Relaxed structures: Hf4CN3

One point defect at a time was put into Hf4CN3: C vacancy; Hf vacancy (next to 2 C and 4 N). The perfect cell has 32 atoms. Its lattice was held, and the atoms relaxed.

A neutral C vacancy in Hf4CN3 (Cmmm), 32-atom cell, relaxed in PBEsol (Quantum ESPRESSO):
{"group": "Fmmm", "cell": {"a": 6.406, "b": 12.803, "c": 18.096}, "sites": [["C", "4b", 0, 0, 0.5], ["C", "8c", 0, 0.25, 0.25], ["Hf", "8i", 0, 0, 0.1266], ["Hf", "8i", 0, 0, 0.3768], ["Hf", "16k", 0.25, 0.1261, 0.25], ["Hf", "16m", 0, 0.2496, 0.3749], ["Hf", "16o", 0.2444, 0.127, 0.5], ["N", "8h", 0, 0.2486, 0.5], ["N", "8i", 0, 0, 0.2493], ["N", "32p", 0.2496, 0.125, 0.1256]]}

A neutral Hf vacancy (next to 2 C and 4 N) in Hf4CN3 (Cmmm), 32-atom cell, relaxed in PBEsol (Quantum ESPRESSO):
{"group": "Fmm2", "cell": {"a": 6.406, "b": 18.096, "c": 12.803}, "sites": [["C", "8b", 0.25, 0.25, 0.0002], ["C", "8d", 0.2414, 0, 0.7472], ["Hf", "4a", 0, 0, 0.1337], ["Hf", "4a", 0, 0, 0.6182], ["Hf", "4a", 0, 0, 0.8743], ["Hf", "8c", 0, 0.2473, 0.8757], ["Hf", "8c", 0, 0.2498, 0.1235], ["Hf", "16e", 0.246, 0.1223, 0.497], ["Hf", "16e", 0.2463, 0.121, 0.2527], ["N", "8b", 0.25, 0.25, 0.249], ["N", "8c", 0, 0.1238, 0.8749], ["N", "8c", 0, 0.1247, 0.6243], ["N", "8c", 0, 0.1247, 0.1256], ["N", "8c", 0, 0.1299, 0.3745], ["N", "8d", 0.239, 0, 0.0057]]}
